Ta4NbC5 (I4/m)

This crystal was built from Hf4NbC5 (I4/m) by replacing Hf by Ta.

How was it computed?
r2SCAN: meta-GGA DFT (our DFT code), gave the structure
SevenNet-l3i5: machine-learned potential, relaxed for itself
HISS: hybrid DFT (our DFT code), relaxed for itself

Computing times, on virtual CPUs of a shared Intel Xeon server
Method | k-points | One run
r2SCAN (our DFT code) | 8×8×8 | 79 s on 1 CPU
r2SCAN (VASP) | 8×8×8 | not given
OFR2 (VASP) | 8×8×8 | not given
r2SCAN+SOC (our DFT code) | 8×8×8 | 2.2 min on 2 CPUs
HISS (our DFT code) | 8×8×8 | 1.8 min on 8 CPUs
HSE06 (our DFT code) | 8×8×8 | 89 s on 8 CPUs
SevenNet-l3i5 | n/a | under 1 s on 1 CPU
One run is the wall time to compute the 10-atom cell from scratch, at fixed geometry with those k-points, plus any analysis of its bands, orbitals and charges, which differs between methods.

The formation energy's elemental references include diamond-cubic C. HISS tends to make a metal's bands too wide and its moments too large, so a GGA is often nearer to measurement. HISS is a doubly range-separated hybrid on PBE, with exact exchange only at middle range. The density of states is a broadened average over interpolated bands, and can be 20% or more from the value at the Fermi level itself.

Where are the atoms?
The crystal is tetragonal (I4/m). Its primitive cell in POSCAR format:
Ta4NbC5
1.0
-3.5343 3.5343 2.2285
3.5343 -3.5343 2.2285
3.5343 3.5343 -2.2285
C Nb Ta
5 1 4
Direct
0.5 0.5 0
0.1011 0.6976 0.7986
0.8989 0.3024 0.2014
0.3024 0.1011 0.4035
0.6976 0.8989 0.5965
0 0 0
0.1997 0.3981 0.5978
0.8003 0.6019 0.4022
0.6019 0.1997 0.8016
0.3981 0.8003 0.1984

What does the calculation predict?
Property | Method and value
Formation energy (eV/atom) | r2SCAN gives −0.737, SevenNet-l3i5 gives −0.610
Volume per atom (Å³) | r2SCAN gives 11.14, SevenNet-l3i5 gives 11.29, HISS gives 10.91
Bulk modulus (GPa) | SevenNet-l3i5 gives 321
Density of states at E_F (states/eV per atom) | r2SCAN gives 0.31, HISS gives 0.25

It has no band gap in r2SCAN. It has none in HISS or HSE06 either.

What is known of its stability?
At 0 K, SevenNet-l3i5 finds no imaginary vibration in a supercell of 80 atoms.